Relaxed structures: Ta2W3Mo2

The amount of Sc in Ta2W3Mo2 was varied, by putting it in place of one Ta atom in cells of 28 and 14 atoms. In each cell the atoms and the lattice relaxed.

Ta2W3Mo2 (C2/m), relaxed in r2SCAN+SOC:
{"group": "C2/m", "cell": {"a": 9.586, "b": 4.514, "c": 5.31, "beta": 96.05}, "sites": [["Mo", "4i", 0.1412, 0, 0.5751], ["Ta", "4i", 0.0738, 0.5, 0.2821], ["W", "2a", 0, 0, 0], ["W", "4i", 0.2161, 0.5, 0.8518]]}

Ta2W3Mo2 (C2/m), relaxed in HSE06:
{"group": "C2/m", "cell": {"a": 9.58, "b": 4.499, "c": 5.295, "beta": 96.09}, "sites": [["Mo", "4i", 0.141, 0, 0.5755], ["Ta", "4i", 0.0737, 0.5, 0.2817], ["W", "2a", 0, 0, 0], ["W", "4i", 0.2164, 0.5, 0.8502]]}

Sc substituting for Ta in Ta2W3Mo2 (C2/m), 12.5% Sc, relaxed in r2SCAN:
28
Lattice="-0.5658 4.5124 5.2793 -0.5658 -4.5124 5.2793 9.6237 0 -0.0207" pbc="T T T"
W 2.635 0 0.79
Ta 5.368 0 1.454
Mo 8.03 0 2.224
Mo 5.842 -2.252 3.031
Mo 1.007 0 3.032
Mo 5.842 2.252 3.031
Ta 8.51 -2.259 3.775
Sc 3.687 0 3.774
Ta 8.51 2.259 3.775
W 1.607 -2.251 4.484
W 6.443 0 4.483
W 1.607 2.251 4.484
W 4.25 -2.283 5.282
W 9.052 0 5.26
W 4.25 2.283 5.282
W 6.896 -2.256 6.048
W 6.896 2.256 6.048
W 2.065 0 6.093
Ta 4.8 0 6.734
Ta -0.023 -2.257 6.766
Ta -0.023 2.257 6.766
Mo 2.644 -2.234 7.499
Mo 7.454 0 7.508
Mo 2.644 2.234 7.499
Mo 0.465 0 8.319
Ta 3.139 0 9.062
W 5.854 0 9.753
W -1.129 0 10.556

Sc substituting for Ta in Ta2W3Mo2 (C2/m), 12.5% Sc, relaxed in PBEsol:
28
Lattice="-0.5564 4.4905 5.248 -0.5564 -4.4905 5.248 9.5479 0 -0.0115" pbc="T T T"
W 2.62 0 0.784
Ta 5.328 0 1.458
Mo 7.966 0 2.221
Mo 5.801 -2.241 3.016
Mo 1.009 0 3.013
Mo 5.801 2.241 3.016
Ta 8.447 -2.248 3.756
Sc 3.663 0 3.753
Ta 8.447 2.248 3.756
W 1.595 -2.241 4.463
W 6.388 0 4.466
W 1.595 2.241 4.463
W 8.987 0 5.237
W 4.22 -2.268 5.255
W 4.22 2.268 5.255
W 6.85 -2.244 6.014
W 6.85 2.244 6.014
W 2.058 0 6.051
Ta -0.017 -2.247 6.732
Ta 4.767 0 6.705
Ta -0.017 2.247 6.732
Mo 2.629 -2.227 7.462
Mo 7.402 0 7.473
Mo 2.629 2.227 7.462
Mo 0.473 0 8.267
Ta 3.121 0 9.008
W 5.812 0 9.708
W -1.111 0 10.494

Sc substituting for Ta in Ta2W3Mo2 (C2/m), 12.5% Sc, relaxed in HSE06:
28
Lattice="-0.5727 4.4936 5.2737 -0.5727 -4.4936 5.2737 9.6216 0 -0.0335" pbc="T T T"
W 2.63 0 0.796
Ta 5.363 0 1.447
Mo 8.03 0 2.208
Mo 5.832 -2.242 3.022
Mo 0.995 0 3.028
Mo 5.832 2.242 3.022
Ta 8.501 -2.249 3.761
Sc 3.677 0 3.767
Ta 8.501 2.249 3.761
W 1.606 -2.24 4.466
W 6.442 0 4.457
W 1.606 2.24 4.466
W 9.042 0 5.242
W 4.243 -2.275 5.272
W 4.243 2.275 5.272
W 6.882 -2.248 6.043
W 6.882 2.248 6.043
W 2.056 0 6.093
Ta 4.793 0 6.717
Ta -0.029 -2.247 6.752
Ta -0.029 2.247 6.752
Mo 2.637 -2.222 7.483
Mo 7.445 0 7.487
Mo 2.637 2.222 7.483
Mo 0.449 0 8.31
Ta 3.125 0 9.051
W 5.846 0 9.722
W -1.142 0 10.543

Sc substituting for Ta in Ta2W3Mo2 (C2/m), 25% Sc, relaxed in r2SCAN:
14
Lattice="-4.8145 -2.2545 0.0211 0.5774 4.5101 -5.2938 0.5795 -4.5123 -5.2955" pbc="T T T"
Mo -0.452 0.022 -8.342
Mo -2.664 -2.26 -7.522
Sc 0.023 -2.257 -6.792
Ta 0.04 2.255 -6.78
W -2.025 -4.504 -6.073
W -2.049 -0.004 -6.081
W -4.236 -2.23 -5.257
W -4.232 2.23 -5.264
W -1.607 -2.259 -4.469
W -1.596 2.257 -4.49
Ta -3.692 -4.515 -3.803
Ta -3.685 0.003 -3.803
Mo -1.026 -0.023 -3.056
Mo -3.218 -2.254 -2.223

Sc substituting for Ta in Ta2W3Mo2 (C2/m), 25% Sc, relaxed in PBEsol:
14
Lattice="-4.7851 -2.2437 0.0182 0.573 4.4842 -5.2562 0.5717 -4.4881 -5.2596" pbc="T T T"
Mo -0.453 0.016 -8.282
Mo -2.645 -2.25 -7.475
Sc 0.021 -2.246 -6.747
Ta 0.036 2.241 -6.737
W -2.024 -4.482 -6.029
W -2.045 -0.006 -6.036
W -4.213 -2.224 -5.225
W -4.209 2.218 -5.23
W -1.583 2.244 -4.462
W -1.596 -2.248 -4.446
Ta -3.675 -4.492 -3.776
Ta -3.663 0.001 -3.773
Mo -1.023 -0.02 -3.032
Mo -3.196 -2.243 -2.214

Sc substituting for Ta in Ta2W3Mo2 (C2/m), 25% Sc, relaxed in r2SCAN+SOC:
14
Lattice="-4.8147 -2.2544 0.0185 0.5741 4.5111 -5.294 0.5772 -4.513 -5.2953" pbc="T T T"
Mo -0.455 0.023 -8.344
Mo -2.67 -2.259 -7.524
Sc 0.018 -2.257 -6.794
Ta 0.032 2.256 -6.781
W -2.029 -4.505 -6.074
W -2.055 -0.003 -6.082
W -4.238 -2.23 -5.259
W -4.235 2.231 -5.266
W -1.608 -2.258 -4.469
W -1.599 2.258 -4.493
Ta -3.69 -4.515 -3.803
Ta -3.684 0.003 -3.805
Mo -1.027 -0.024 -3.057
Mo -3.22 -2.256 -2.226

Sc substituting for Ta in Ta2W3Mo2 (C2/m), 25% Sc, relaxed in HSE06:
14
Lattice="-4.808 -2.2452 0.0266 0.5799 4.4977 -5.2895 0.586 -4.4962 -5.2876" pbc="T T T"
Mo -0.441 0.027 -8.336
Mo -2.662 -2.248 -7.504
Sc 0.027 -2.247 -6.783
Ta 0.042 2.251 -6.77
W -2.007 -4.485 -6.073
W -2.033 -0.003 -6.082
W -4.22 2.226 -5.253
W -4.225 -2.218 -5.245
W -1.602 -2.248 -4.452
W -1.597 2.252 -4.475
Ta -3.676 -4.496 -3.794
Ta -3.675 0.004 -3.795
Mo -1.019 -0.025 -3.055
Mo -3.218 -2.245 -2.211
